Trigonal MgCd4Hg3Se8 from first principles

This crystal was modelled from MgCd4Hg3S8 (P3m1; itself made from CdS by substitution) by replacing S by Se.

Structure relaxed by r2SCAN in our DFT code. Also run on that structure: the hybrid HSE06 (our DFT code).

Computing times, on virtual CPUs of a shared AMD EPYC server
Method | k-points | One run
r2SCAN (our DFT code) | 7×7×1 | 71 s on 2 CPUs
HSE06 (our DFT code) | 4×4×1 | 1.7 min on 2 CPUs
HISS (our DFT code) | 4×4×1 | 1.7 min on 2 CPUs
One run is the wall time to compute the 16-atom cell from scratch, at fixed geometry with those k-points, plus any analysis of its bands, orbitals and charges, which differs between methods.

Spin-orbit coupling is left out of the properties listed below, though the crystal holds Hg. For the thermal conductivity, force constants were fitted to randomly displaced supercells, with k-meshes of their own, for the phonons' Boltzmann equation with three-phonon, four-phonon and isotope scattering. The crystal is perfect, ordered and at its 0 K volume, and conduction and scattering by electrons are left out. With r2SCAN or PBEsol, half of about 90 measured crystals came within a fifth and nine in ten within a factor of 2, not counting the softest and most anharmonic, for which no value is given. Heat that tunnels between modes is added, by Wigner's formula. Where a gap was too narrow for Born charges, long-range dipole forces are left out, which in tests changed a value by up to about 10%. A random alloy can conduct several times less than an ordered one, and tens of times less if its masses differ widely. A learned potential lacks long-range dipole forces, and is typically 10 to 25% from DFT.

The crystal is trigonal (P3m1). Its primitive cell in POSCAR format:
MgCd4Hg3Se8
1.0
4.3391 0 0
-2.1696 3.7578 0
0 0 28.2702
Mg Se Cd Hg
1 8 4 3
Direct
0 0 0.1232
0 0 0.2148
0.6667 0.3333 0.0979
0 0 0.4694
0.6667 0.3333 0.3421
0 0 0.7197
0.6667 0.3333 0.5945
0 0 0.9701
0.6667 0.3333 0.8449
0 0 0.6255
0.6667 0.3333 0.5002
0 0 0.8758
0.6667 0.3333 0.7507
0.6667 0.3333 0.0031
0 0 0.3745
0.6667 0.3333 0.2475

Property | r2SCAN | HSE06
Band gap (eV) | 0.32 | 0.76
Formation energy (eV/atom) | −0.654 | n/a
Volume per atom (Å³) | 28.81 | n/a
Mean lattice thermal conductivity at 300 K (W/(m K)) | 1.26 | n/a

In r2SCAN the valence edge is mainly Se p; the conduction edge is mainly Hg s, Cd s and Se s. The hybrid HISS in our DFT code disagrees on the band gap, giving 1.08 eV. Local-orbital LDA in the program CP2K disagrees on the band gap, giving 0.00 eV.

At 0 K, r2SCAN finds no imaginary vibration at the zone centre.